Relaxed structures: Cd2SeTe

Biaxial strain was applied to Cd2SeTe in the (11-20) plane. Positive strain is tensile. Indices refer to the conventional cell of the ordered crystal (P3m1). The atoms and the rest of the lattice relaxed, so that the only stress is the imposed one.

Cd2SeTe (P3m1), relaxed in HSE06 (VASP):
{"group": "P3m1", "cell": {"a": 4.492, "c": 29.383}, "sites": [["Cd", "1a", 0, 0, 0.1251], ["Cd", "1a", 0, 0, 0.3752], ["Cd", "1a", 0, 0, 0.6249], ["Cd", "1a", 0, 0, 0.8749], ["Cd", "1c", "2/3", "1/3", 0.2425], ["Cd", "1c", "2/3", "1/3", 0.5075], ["Cd", "1c", "2/3", "1/3", 0.7576], ["Cd", "1c", "2/3", "1/3", 0.9924], ["Se", "1a", 0, 0, 0.2157], ["Se", "1a", 0, 0, 0.9657], ["Se", "1c", "2/3", "1/3", 0.5982], ["Se", "1c", "2/3", "1/3", 0.8482], ["Te", "1a", 0, 0, 0.4717], ["Te", "1a", 0, 0, 0.7218], ["Te", "1c", "2/3", "1/3", 0.0892], ["Te", "1c", "2/3", "1/3", 0.3394]]}

Cd2SeTe (P3m1), relaxed in PBEsol (GPAW):
{"group": "P3m1", "cell": {"a": 4.435, "c": 28.998}, "sites": [["Cd", "1a", 0, 0, 0.1251], ["Cd", "1a", 0, 0, 0.3753], ["Cd", "1a", 0, 0, 0.6249], ["Cd", "1a", 0, 0, 0.8748], ["Cd", "1c", "2/3", "1/3", 0.2426], ["Cd", "1c", "2/3", "1/3", 0.5074], ["Cd", "1c", "2/3", "1/3", 0.7576], ["Cd", "1c", "2/3", "1/3", 0.9925], ["Se", "1a", 0, 0, 0.2158], ["Se", "1a", 0, 0, 0.9658], ["Se", "1c", "2/3", "1/3", 0.5981], ["Se", "1c", "2/3", "1/3", 0.8483], ["Te", "1a", 0, 0, 0.4715], ["Te", "1a", 0, 0, 0.7217], ["Te", "1c", "2/3", "1/3", 0.0892], ["Te", "1c", "2/3", "1/3", 0.3394]]}

Cd2SeTe (P3m1), +1% biaxial strain in the (11-20) plane, relaxed in HSE06 (VASP):
{"group": "Cm", "cell": {"a": 7.859, "b": 4.449, "c": 29.677, "beta": 90.0}, "sites": [["Cd", "2a", 0.1661, 0.5, 0.4924], ["Cd", "2a", 0.167, 0.5, 0.2423], ["Cd", "2a", 0.1672, 0.5, 0.7572], ["Cd", "2a", 0.1679, 0.5, 0.0073], ["Cd", "2a", 0.3325, 0, 0.3748], ["Cd", "2a", 0.3327, 0, 0.6246], ["Cd", "2a", 0.3333, 0, 0.1249], ["Cd", "2a", 0.3334, 0, 0.8747], ["Se", "2a", 0.1637, 0.5, 0.4022], ["Se", "2a", 0.1644, 0.5, 0.1521], ["Se", "2a", 0.336, 0, 0.7845], ["Se", "2a", 0.3368, 0, 0.0345], ["Te", "2a", 0.1632, 0.5, 0.6608], ["Te", "2a", 0.1638, 0.5, 0.9109], ["Te", "2a", 0.3357, 0, 0.5286], ["Te", "2a", 0.3365, 0, 0.2785]]}

Cd2SeTe (P3m1), +1% biaxial strain in the (11-20) plane, relaxed in PBEsol (GPAW):
{"group": "Cm", "cell": {"a": 7.759, "b": 4.389, "c": 29.288, "beta": 90.0}, "sites": [["Cd", "2a", 0.1666, 0.5, 0.4924], ["Cd", "2a", 0.167, 0.5, 0.2423], ["Cd", "2a", 0.1676, 0.5, 0.757], ["Cd", "2a", 0.168, 0.5, 0.0071], ["Cd", "2a", 0.3324, 0, 0.3748], ["Cd", "2a", 0.3328, 0, 0.6244], ["Cd", "2a", 0.3328, 0, 0.125], ["Cd", "2a", 0.333, 0, 0.8746], ["Se", "2a", 0.1633, 0.5, 0.4023], ["Se", "2a", 0.1637, 0.5, 0.1521], ["Se", "2a", 0.3366, 0, 0.7844], ["Se", "2a", 0.337, 0, 0.0345], ["Te", "2a", 0.163, 0.5, 0.6608], ["Te", "2a", 0.1633, 0.5, 0.9109], ["Te", "2a", 0.3363, 0, 0.5287], ["Te", "2a", 0.3367, 0, 0.2786]]}

Cd2SeTe (P3m1), +1% biaxial strain in the (11-20) plane, relaxed in r2SCAN (VASP):
{"group": "Cm", "cell": {"a": 7.855, "b": 4.444, "c": 29.64, "beta": 90.0}, "sites": [["Cd", "2a", 0.1664, 0.5, 0.4922], ["Cd", "2a", 0.1673, 0.5, 0.2421], ["Cd", "2a", 0.1674, 0.5, 0.7573], ["Cd", "2a", 0.1681, 0.5, 0.0074], ["Cd", "2a", 0.3323, 0, 0.6245], ["Cd", "2a", 0.3323, 0, 0.3748], ["Cd", "2a", 0.333, 0, 0.8747], ["Cd", "2a", 0.3332, 0, 0.1249], ["Se", "2a", 0.1633, 0.5, 0.4021], ["Se", "2a", 0.1641, 0.5, 0.152], ["Se", "2a", 0.3364, 0, 0.7846], ["Se", "2a", 0.3372, 0, 0.0346], ["Te", "2a", 0.1626, 0.5, 0.6609], ["Te", "2a", 0.1633, 0.5, 0.911], ["Te", "2a", 0.3361, 0, 0.5286], ["Te", "2a", 0.337, 0, 0.2784]]}

Cd2SeTe (P3m1), +2% biaxial strain in the (11-20) plane, relaxed in HSE06 (VASP):
{"group": "Cm", "cell": {"a": 7.936, "b": 4.408, "c": 29.971, "beta": 90.0}, "sites": [["Cd", "2a", 0.1653, 0.5, 0.4922], ["Cd", "2a", 0.167, 0.5, 0.2421], ["Cd", "2a", 0.1676, 0.5, 0.7568], ["Cd", "2a", 0.169, 0.5, 0.0069], ["Cd", "2a", 0.3318, 0, 0.3746], ["Cd", "2a", 0.3324, 0, 0.6244], ["Cd", "2a", 0.3333, 0, 0.1247], ["Cd", "2a", 0.3336, 0, 0.8745], ["Se", "2a", 0.1611, 0.5, 0.4025], ["Se", "2a", 0.1625, 0.5, 0.1524], ["Se", "2a", 0.3383, 0, 0.7847], ["Se", "2a", 0.3397, 0, 0.0348], ["Te", "2a", 0.1602, 0.5, 0.6609], ["Te", "2a", 0.1614, 0.5, 0.911], ["Te", "2a", 0.3375, 0, 0.5288], ["Te", "2a", 0.3393, 0, 0.2787]]}

Cd2SeTe (P3m1), +2% biaxial strain in the (11-20) plane, relaxed in PBEsol (GPAW):
{"group": "Cm", "cell": {"a": 7.836, "b": 4.345, "c": 29.578, "beta": 90.0}, "sites": [["Cd", "2a", 0.1659, 0.5, 0.4921], ["Cd", "2a", 0.1668, 0.5, 0.2421], ["Cd", "2a", 0.1679, 0.5, 0.7569], ["Cd", "2a", 0.1686, 0.5, 0.0069], ["Cd", "2a", 0.332, 0, 0.3745], ["Cd", "2a", 0.3326, 0, 0.1247], ["Cd", "2a", 0.333, 0, 0.6241], ["Cd", "2a", 0.3332, 0, 0.8744], ["Se", "2a", 0.1607, 0.5, 0.4026], ["Se", "2a", 0.1612, 0.5, 0.1525], ["Se", "2a", 0.3392, 0, 0.7847], ["Se", "2a", 0.3399, 0, 0.0347], ["Te", "2a", 0.1603, 0.5, 0.661], ["Te", "2a", 0.1605, 0.5, 0.911], ["Te", "2a", 0.3387, 0, 0.5289], ["Te", "2a", 0.3395, 0, 0.2788]]}

Cd2SeTe (P3m1), +2% biaxial strain in the (11-20) plane, relaxed in r2SCAN (VASP):
{"group": "Cm", "cell": {"a": 7.933, "b": 4.402, "c": 29.934, "beta": 90.0}, "sites": [["Cd", "2a", 0.1659, 0.5, 0.4921], ["Cd", "2a", 0.1671, 0.5, 0.242], ["Cd", "2a", 0.1679, 0.5, 0.757], ["Cd", "2a", 0.169, 0.5, 0.0071], ["Cd", "2a", 0.3317, 0, 0.3746], ["Cd", "2a", 0.3322, 0, 0.6243], ["Cd", "2a", 0.333, 0, 0.1247], ["Cd", "2a", 0.3332, 0, 0.8744], ["Se", "2a", 0.1607, 0.5, 0.4024], ["Se", "2a", 0.1618, 0.5, 0.1523], ["Se", "2a", 0.3389, 0, 0.7848], ["Se", "2a", 0.3401, 0, 0.0348], ["Te", "2a", 0.1598, 0.5, 0.661], ["Te", "2a", 0.1608, 0.5, 0.9112], ["Te", "2a", 0.3383, 0, 0.5288], ["Te", "2a", 0.3396, 0, 0.2787]]}

Cd2SeTe (P3m1), +3% biaxial strain in the (11-20) plane, relaxed in HSE06 (VASP):
{"group": "Cm", "cell": {"a": 8.014, "b": 4.371, "c": 30.265, "beta": 90.0}, "sites": [["Cd", "2a", 0.1645, 0.5, 0.4921], ["Cd", "2a", 0.1666, 0.5, 0.242], ["Cd", "2a", 0.1681, 0.5, 0.7566], ["Cd", "2a", 0.1697, 0.5, 0.0067], ["Cd", "2a", 0.3311, 0, 0.3744], ["Cd", "2a", 0.3325, 0, 0.6242], ["Cd", "2a", 0.3332, 0, 0.1245], ["Cd", "2a", 0.3343, 0, 0.8743], ["Se", "2a", 0.1588, 0.5, 0.4028], ["Se", "2a", 0.1608, 0.5, 0.1527], ["Se", "2a", 0.3403, 0, 0.785], ["Se", "2a", 0.342, 0, 0.035], ["Te", "2a", 0.158, 0.5, 0.6609], ["Te", "2a", 0.1596, 0.5, 0.9111], ["Te", "2a", 0.3392, 0, 0.5289], ["Te", "2a", 0.3413, 0, 0.2788]]}

Cd2SeTe (P3m1), +3% biaxial strain in the (11-20) plane, relaxed in PBEsol (GPAW):
{"group": "Cm", "cell": {"a": 7.913, "b": 4.303, "c": 29.868, "beta": 90.0}, "sites": [["Cd", "2a", 0.1648, 0.5, 0.4918], ["Cd", "2a", 0.1664, 0.5, 0.2419], ["Cd", "2a", 0.1678, 0.5, 0.7567], ["Cd", "2a", 0.169, 0.5, 0.0067], ["Cd", "2a", 0.3317, 0, 0.3742], ["Cd", "2a", 0.3328, 0, 0.1246], ["Cd", "2a", 0.3335, 0, 0.6239], ["Cd", "2a", 0.334, 0, 0.8742], ["Se", "2a", 0.1584, 0.5, 0.4028], ["Se", "2a", 0.1594, 0.5, 0.1528], ["Se", "2a", 0.3411, 0, 0.7849], ["Se", "2a", 0.3424, 0, 0.035], ["Te", "2a", 0.158, 0.5, 0.6611], ["Te", "2a", 0.1586, 0.5, 0.9112], ["Te", "2a", 0.3404, 0, 0.5291], ["Te", "2a", 0.3418, 0, 0.279]]}

Cd2SeTe (P3m1), +3% biaxial strain in the (11-20) plane, relaxed in r2SCAN (VASP):
{"group": "Cm", "cell": {"a": 8.011, "b": 4.363, "c": 30.227, "beta": 90.0}, "sites": [["Cd", "2a", 0.1652, 0.5, 0.4919], ["Cd", "2a", 0.1668, 0.5, 0.2418], ["Cd", "2a", 0.1682, 0.5, 0.7567], ["Cd", "2a", 0.1696, 0.5, 0.0068], ["Cd", "2a", 0.3313, 0, 0.3743], ["Cd", "2a", 0.3323, 0, 0.6241], ["Cd", "2a", 0.333, 0, 0.1245], ["Cd", "2a", 0.3336, 0, 0.8743], ["Se", "2a", 0.1584, 0.5, 0.4027], ["Se", "2a", 0.16, 0.5, 0.1526], ["Se", "2a", 0.341, 0, 0.785], ["Se", "2a", 0.3425, 0, 0.0351], ["Te", "2a", 0.1574, 0.5, 0.6611], ["Te", "2a", 0.1587, 0.5, 0.9113], ["Te", "2a", 0.3401, 0, 0.5289], ["Te", "2a", 0.3418, 0, 0.2788]]}

Cd2SeTe (P3m1), +3% biaxial strain in the (11-20) plane, other dimensions held, relaxed in HSE06 (VASP):
{"group": "Cm", "cell": {"a": 8.014, "b": 4.492, "c": 30.265, "beta": 90.0}, "sites": [["Cd", "2a", 0.1659, 0.5, 0.4925], ["Cd", "2a", 0.1667, 0.5, 0.2424], ["Cd", "2a", 0.1678, 0.5, 0.7568], ["Cd", "2a", 0.1684, 0.5, 0.0069], ["Cd", "2a", 0.3319, 0, 0.3747], ["Cd", "2a", 0.3326, 0, 0.1247], ["Cd", "2a", 0.333, 0, 0.6246], ["Cd", "2a", 0.3335, 0, 0.8747], ["Se", "2a", 0.1628, 0.5, 0.4026], ["Se", "2a", 0.1634, 0.5, 0.1525], ["Se", "2a", 0.337, 0, 0.7847], ["Se", "2a", 0.3376, 0, 0.0347], ["Te", "2a", 0.1624, 0.5, 0.6605], ["Te", "2a", 0.1629, 0.5, 0.9106], ["Te", "2a", 0.3366, 0, 0.5285], ["Te", "2a", 0.3374, 0, 0.2784]]}

Cd2SeTe (P3m1), +3% biaxial strain in the (11-20) plane, other dimensions held, relaxed in PBEsol (GPAW):
{"group": "Cm", "cell": {"a": 7.913, "b": 4.435, "c": 29.868, "beta": 90.0}, "sites": [["Cd", "2a", 0.166, 0.5, 0.4924], ["Cd", "2a", 0.1667, 0.5, 0.2424], ["Cd", "2a", 0.1676, 0.5, 0.757], ["Cd", "2a", 0.168, 0.5, 0.007], ["Cd", "2a", 0.3323, 0, 0.3746], ["Cd", "2a", 0.3324, 0, 0.1248], ["Cd", "2a", 0.3334, 0, 0.8747], ["Cd", "2a", 0.3336, 0, 0.6244], ["Se", "2a", 0.1627, 0.5, 0.4026], ["Se", "2a", 0.1629, 0.5, 0.1526], ["Se", "2a", 0.3372, 0, 0.7847], ["Se", "2a", 0.3376, 0, 0.0347], ["Te", "2a", 0.1625, 0.5, 0.9106], ["Te", "2a", 0.1626, 0.5, 0.6605], ["Te", "2a", 0.3371, 0, 0.5287], ["Te", "2a", 0.3375, 0, 0.2785]]}

Cd2SeTe (P3m1), +3% biaxial strain in the (11-20) plane, other dimensions held, relaxed in r2SCAN (VASP):
{"group": "Cm", "cell": {"a": 8.011, "b": 4.49, "c": 30.227, "beta": 90.0}, "sites": [["Cd", "2a", 0.1663, 0.5, 0.4924], ["Cd", "2a", 0.1669, 0.5, 0.2422], ["Cd", "2a", 0.1678, 0.5, 0.757], ["Cd", "2a", 0.1683, 0.5, 0.0071], ["Cd", "2a", 0.3321, 0, 0.3747], ["Cd", "2a", 0.3326, 0, 0.1247], ["Cd", "2a", 0.3329, 0, 0.6245], ["Cd", "2a", 0.3332, 0, 0.8747], ["Se", "2a", 0.1627, 0.5, 0.4025], ["Se", "2a", 0.1632, 0.5, 0.1523], ["Se", "2a", 0.3371, 0, 0.7848], ["Se", "2a", 0.3377, 0, 0.0348], ["Te", "2a", 0.1621, 0.5, 0.6607], ["Te", "2a", 0.1625, 0.5, 0.9108], ["Te", "2a", 0.337, 0, 0.5285], ["Te", "2a", 0.3377, 0, 0.2783]]}
